Relaxed structures: ScBi3Sb2Te9

A uniaxial stress strained ScBi3Sb2Te9 along [11-20]. Positive strain is tensile. Indices refer to the conventional cell of the ordered crystal (P3m1). The atoms and the rest of the lattice relaxed, so that the only stress is the imposed one.

ScBi3Sb2Te9 (P3m1), relaxed in rev-vdW-DF2 (VASP):
{"group": "P3m1", "cell": {"a": 4.331, "c": 30.723}, "sites": [["Bi", "1a", 0, 0, 0.7346], ["Bi", "1b", "1/3", "2/3", 0.5989], ["Bi", "1c", "2/3", "1/3", 0.0654], ["Sb", "1b", "1/3", "2/3", 0.3966], ["Sb", "1c", "2/3", "1/3", 0.2682], ["Sc", "1a", 0, 0, 0.9368], ["Te", "1a", 0, 0, 0.1222], ["Te", "1a", 0, 0, 0.3314], ["Te", "1a", 0, 0, 0.5404], ["Te", "1b", "1/3", "2/3", 0.2122], ["Te", "1b", "1/3", "2/3", 0.7918], ["Te", "1b", "1/3", "2/3", 0.9942], ["Te", "1c", "2/3", "1/3", 0.452], ["Te", "1c", "2/3", "1/3", 0.6655], ["Te", "1c", "2/3", "1/3", 0.8897]]}

ScBi3Sb2Te9 (P3m1), -0.5% uniaxial strain along [11-20], relaxed in HSE06+D3 (VASP):
{"group": "Cm", "cell": {"a": 7.451, "b": 4.274, "c": 31.04, "beta": 90.16}, "sites": [["Bi", "2a", 0.1667, 0.5, 0.9348], ["Bi", "2a", 0.3338, 0, 0.2674], ["Bi", "2a", 0.5, 0.5, 0.401], ["Sb", "2a", 0.0001, 0, 0.6045], ["Sb", "2a", 0.1663, 0.5, 0.7302], ["Sc", "2a", 0.3336, 0, 0.0619], ["Te", "2a", 0.0004, 0, 0.2118], ["Te", "2a", 0.1666, 0.5, 0.5509], ["Te", "2a", 0.1668, 0.5, 0.3352], ["Te", "2a", 0.1668, 0.5, 0.1085], ["Te", "2a", 0.3331, 0, 0.8796], ["Te", "2a", 0.3332, 0, 0.6682], ["Te", "2a", 0.3333, 0, 0.4575], ["Te", "2a", 0.4996, 0.5, 0.0042], ["Te", "2a", 0.4997, 0.5, 0.7842]]}

ScBi3Sb2Te9 (P3m1), -0.5% uniaxial strain along [11-20], relaxed in rev-vdW-DF2 (VASP):
{"group": "Cm", "cell": {"a": 7.511, "b": 4.31, "c": 30.783, "beta": 90.17}, "sites": [["Bi", "2a", 0.0001, 0, 0.401], ["Bi", "2a", 0.1665, 0.5, 0.9347], ["Bi", "2a", 0.3336, 0, 0.2653], ["Sb", "2a", 0, 0, 0.6034], ["Sb", "2a", 0.1664, 0.5, 0.7318], ["Sc", "2a", 0.3337, 0, 0.0632], ["Te", "2a", 0.0002, 0, 0.2081], ["Te", "2a", 0.1666, 0.5, 0.548], ["Te", "2a", 0.1668, 0.5, 0.3345], ["Te", "2a", 0.1669, 0.5, 0.1104], ["Te", "2a", 0.333, 0, 0.8778], ["Te", "2a", 0.3332, 0, 0.6686], ["Te", "2a", 0.3334, 0, 0.4595], ["Te", "2a", 0.4997, 0.5, 0.0058], ["Te", "2a", 0.4998, 0.5, 0.7878]]}

ScBi3Sb2Te9 (P3m1), -0.5% uniaxial strain along [11-20], relaxed in r2SCAN+D3(BJ) (VASP):
{"group": "Cm", "cell": {"a": 7.471, "b": 4.287, "c": 31.219, "beta": 90.17}, "sites": [["Bi", "2a", 0.0001, 0, 0.3995], ["Bi", "2a", 0.1665, 0.5, 0.9362], ["Bi", "2a", 0.3336, 0, 0.2662], ["Sb", "2a", 0.0001, 0, 0.6047], ["Sb", "2a", 0.1665, 0.5, 0.7304], ["Sc", "2a", 0.3336, 0, 0.063], ["Te", "2a", 0.0002, 0, 0.2104], ["Te", "2a", 0.1666, 0.5, 0.5508], ["Te", "2a", 0.1668, 0.5, 0.3339], ["Te", "2a", 0.1669, 0.5, 0.1093], ["Te", "2a", 0.333, 0, 0.8809], ["Te", "2a", 0.3333, 0, 0.6683], ["Te", "2a", 0.3334, 0, 0.4562], ["Te", "2a", 0.4996, 0.5, 0.0056], ["Te", "2a", 0.4999, 0.5, 0.7847]]}

ScBi3Sb2Te9 (P3m1), +0.5% uniaxial strain along [11-20], relaxed in HSE06+D3 (VASP):
{"group": "Cm", "cell": {"a": 7.433, "b": 4.317, "c": 30.928, "beta": 90.16}, "sites": [["Bi", "2a", 0.0001, 0, 0.401], ["Bi", "2a", 0.1671, 0.5, 0.2674], ["Bi", "2a", 0.3333, 0, 0.9347], ["Sb", "2a", 0.3329, 0, 0.7303], ["Sb", "2a", 0.5, 0.5, 0.6045], ["Sc", "2a", 0.167, 0.5, 0.0619], ["Te", "2a", 0.0004, 0, 0.2119], ["Te", "2a", 0.1664, 0.5, 0.6682], ["Te", "2a", 0.1665, 0.5, 0.8795], ["Te", "2a", 0.1667, 0.5, 0.4575], ["Te", "2a", 0.3332, 0, 0.5509], ["Te", "2a", 0.3335, 0, 0.1084], ["Te", "2a", 0.3336, 0, 0.3353], ["Te", "2a", 0.4996, 0.5, 0.0042], ["Te", "2a", 0.4996, 0.5, 0.7843]]}

ScBi3Sb2Te9 (P3m1), +0.5% uniaxial strain along [11-20], relaxed in rev-vdW-DF2 (VASP):
{"group": "Cm", "cell": {"a": 7.493, "b": 4.353, "c": 30.662, "beta": 90.17}, "sites": [["Bi", "2a", 0.0001, 0, 0.4012], ["Bi", "2a", 0.1669, 0.5, 0.2654], ["Bi", "2a", 0.3332, 0, 0.9345], ["Sb", "2a", 0, 0, 0.6034], ["Sb", "2a", 0.3331, 0, 0.7318], ["Sc", "2a", 0.167, 0.5, 0.0632], ["Te", "2a", 0.0002, 0, 0.2082], ["Te", "2a", 0.1664, 0.5, 0.8777], ["Te", "2a", 0.1665, 0.5, 0.6686], ["Te", "2a", 0.1667, 0.5, 0.4596], ["Te", "2a", 0.3332, 0, 0.548], ["Te", "2a", 0.3335, 0, 0.3345], ["Te", "2a", 0.3335, 0, 0.1103], ["Te", "2a", 0.4997, 0.5, 0.0058], ["Te", "2a", 0.4998, 0.5, 0.7878]]}

ScBi3Sb2Te9 (P3m1), +0.5% uniaxial strain along [11-20], relaxed in r2SCAN+D3(BJ) (VASP):
{"group": "Cm", "cell": {"a": 7.453, "b": 4.33, "c": 31.096, "beta": 90.16}, "sites": [["Bi", "2a", 0.0003, 0, 0.3996], ["Bi", "2a", 0.1671, 0.5, 0.2662], ["Bi", "2a", 0.3333, 0, 0.9361], ["Sb", "2a", 0.3329, 0, 0.7304], ["Sb", "2a", 0.4999, 0.5, 0.6046], ["Sc", "2a", 0.167, 0.5, 0.0631], ["Te", "2a", 0.0004, 0, 0.2104], ["Te", "2a", 0.1664, 0.5, 0.8808], ["Te", "2a", 0.1664, 0.5, 0.6683], ["Te", "2a", 0.1669, 0.5, 0.4563], ["Te", "2a", 0.3331, 0, 0.5508], ["Te", "2a", 0.3335, 0, 0.1093], ["Te", "2a", 0.3336, 0, 0.3339], ["Te", "2a", 0.4996, 0.5, 0.0056], ["Te", "2a", 0.4997, 0.5, 0.7847]]}

ScBi3Sb2Te9 (P3m1), +1% uniaxial strain along [11-20], relaxed in HSE06+D3 (VASP):
{"group": "Cm", "cell": {"a": 7.423, "b": 4.339, "c": 30.871, "beta": 90.32}, "sites": [["Bi", "2a", 0.0002, 0, 0.4011], ["Bi", "2a", 0.1675, 0.5, 0.2674], ["Bi", "2a", 0.3333, 0, 0.9346], ["Sb", "2a", 0.3326, 0, 0.7303], ["Sb", "2a", 0.4999, 0.5, 0.6045], ["Sc", "2a", 0.1673, 0.5, 0.0619], ["Te", "2a", 0.0007, 0, 0.2119], ["Te", "2a", 0.1662, 0.5, 0.6682], ["Te", "2a", 0.1663, 0.5, 0.8795], ["Te", "2a", 0.1668, 0.5, 0.4576], ["Te", "2a", 0.3331, 0, 0.5509], ["Te", "2a", 0.3337, 0, 0.3353], ["Te", "2a", 0.3337, 0, 0.1083], ["Te", "2a", 0.4992, 0.5, 0.0041], ["Te", "2a", 0.4993, 0.5, 0.7843]]}

ScBi3Sb2Te9 (P3m1), +1% uniaxial strain along [11-20], relaxed in rev-vdW-DF2 (VASP):
{"group": "Cm", "cell": {"a": 7.483, "b": 4.375, "c": 30.604, "beta": 90.34}, "sites": [["Bi", "2a", 0.0002, 0, 0.4012], ["Bi", "2a", 0.1671, 0.5, 0.2654], ["Bi", "2a", 0.3331, 0, 0.9344], ["Sb", "2a", 0.3329, 0, 0.7318], ["Sb", "2a", 0.5, 0.5, 0.6034], ["Sc", "2a", 0.1673, 0.5, 0.0632], ["Te", "2a", 0.0004, 0, 0.2082], ["Te", "2a", 0.1662, 0.5, 0.8777], ["Te", "2a", 0.1664, 0.5, 0.6686], ["Te", "2a", 0.1667, 0.5, 0.4597], ["Te", "2a", 0.3331, 0, 0.548], ["Te", "2a", 0.3335, 0, 0.3346], ["Te", "2a", 0.3338, 0, 0.1102], ["Te", "2a", 0.4994, 0.5, 0.0057], ["Te", "2a", 0.4996, 0.5, 0.7879]]}

ScBi3Sb2Te9 (P3m1), +1% uniaxial strain along [11-20], relaxed in r2SCAN+D3(BJ) (VASP):
{"group": "Cm", "cell": {"a": 7.444, "b": 4.351, "c": 31.036, "beta": 90.34}, "sites": [["Bi", "2a", 0.0004, 0, 0.3997], ["Bi", "2a", 0.1675, 0.5, 0.2662], ["Bi", "2a", 0.3331, 0, 0.936], ["Sb", "2a", 0.3326, 0, 0.7304], ["Sb", "2a", 0.4998, 0.5, 0.6046], ["Sc", "2a", 0.1673, 0.5, 0.063], ["Te", "2a", 0.0007, 0, 0.2105], ["Te", "2a", 0.1661, 0.5, 0.8808], ["Te", "2a", 0.1662, 0.5, 0.6683], ["Te", "2a", 0.167, 0.5, 0.4563], ["Te", "2a", 0.3329, 0, 0.5508], ["Te", "2a", 0.3338, 0, 0.1092], ["Te", "2a", 0.3338, 0, 0.334], ["Te", "2a", 0.4992, 0.5, 0.0055], ["Te", "2a", 0.4995, 0.5, 0.7847]]}

ScBi3Sb2Te9 (P3m1), +1% uniaxial strain along [11-20], other dimensions held, relaxed in HSE06+D3 (VASP):
{"group": "Cm", "cell": {"a": 7.441, "b": 4.339, "c": 30.981, "beta": 90.0}, "sites": [["Bi", "2a", 0.1687, 0.5, 0.7321], ["Bi", "2a", 0.334, 0, 0.0653], ["Bi", "2a", 0.4996, 0.5, 0.5989], ["Sb", "2a", 0.0011, 0, 0.3955], ["Sb", "2a", 0.3318, 0, 0.2701], ["Sc", "2a", 0.1659, 0.5, 0.9383], ["Te", "2a", 0.003, 0, 0.7874], ["Te", "2a", 0.1653, 0.5, 0.5427], ["Te", "2a", 0.1662, 0.5, 0.332], ["Te", "2a", 0.1677, 0.5, 0.1201], ["Te", "2a", 0.3315, 0, 0.8921], ["Te", "2a", 0.3341, 0, 0.6645], ["Te", "2a", 0.3349, 0, 0.4488], ["Te", "2a", 0.4976, 0.5, 0.2163], ["Te", "2a", 0.4986, 0.5, 0.996]]}

ScBi3Sb2Te9 (P3m1), +1% uniaxial strain along [11-20], other dimensions held, relaxed in rev-vdW-DF2 (VASP):
{"group": "Cm", "cell": {"a": 7.502, "b": 4.375, "c": 30.722, "beta": 90.0}, "sites": [["Bi", "2a", 0.1691, 0.5, 0.7343], ["Bi", "2a", 0.3333, 0, 0.0654], ["Bi", "2a", 0.5, 0.5, 0.5989], ["Sb", "2a", 0.0006, 0, 0.3965], ["Sb", "2a", 0.332, 0, 0.2683], ["Sc", "2a", 0.1658, 0.5, 0.937], ["Te", "2a", 0.0032, 0, 0.7913], ["Te", "2a", 0.1657, 0.5, 0.5407], ["Te", "2a", 0.1662, 0.5, 0.3314], ["Te", "2a", 0.1672, 0.5, 0.122], ["Te", "2a", 0.3315, 0, 0.8902], ["Te", "2a", 0.3344, 0, 0.6654], ["Te", "2a", 0.3346, 0, 0.4517], ["Te", "2a", 0.4978, 0.5, 0.2126], ["Te", "2a", 0.4985, 0.5, 0.9944]]}

ScBi3Sb2Te9 (P3m1), +1% uniaxial strain along [11-20], other dimensions held, relaxed in r2SCAN+D3(BJ) (VASP):
{"group": "Cm", "cell": {"a": 7.462, "b": 4.351, "c": 31.154, "beta": 90.0}, "sites": [["Bi", "2a", 0.1676, 0.5, 0.7335], ["Bi", "2a", 0.3345, 0, 0.0638], ["Bi", "2a", 0.4986, 0.5, 0.6005], ["Sb", "2a", 0.0013, 0, 0.3952], ["Sb", "2a", 0.3322, 0, 0.2698], ["Sc", "2a", 0.1666, 0.5, 0.9371], ["Te", "2a", 0.0019, 0, 0.7891], ["Te", "2a", 0.1644, 0.5, 0.5441], ["Te", "2a", 0.1666, 0.5, 0.3318], ["Te", "2a", 0.1683, 0.5, 0.1188], ["Te", "2a", 0.3322, 0, 0.8912], ["Te", "2a", 0.3332, 0, 0.666], ["Te", "2a", 0.3351, 0, 0.4489], ["Te", "2a", 0.498, 0.5, 0.2157], ["Te", "2a", 0.4993, 0.5, 0.9945]]}
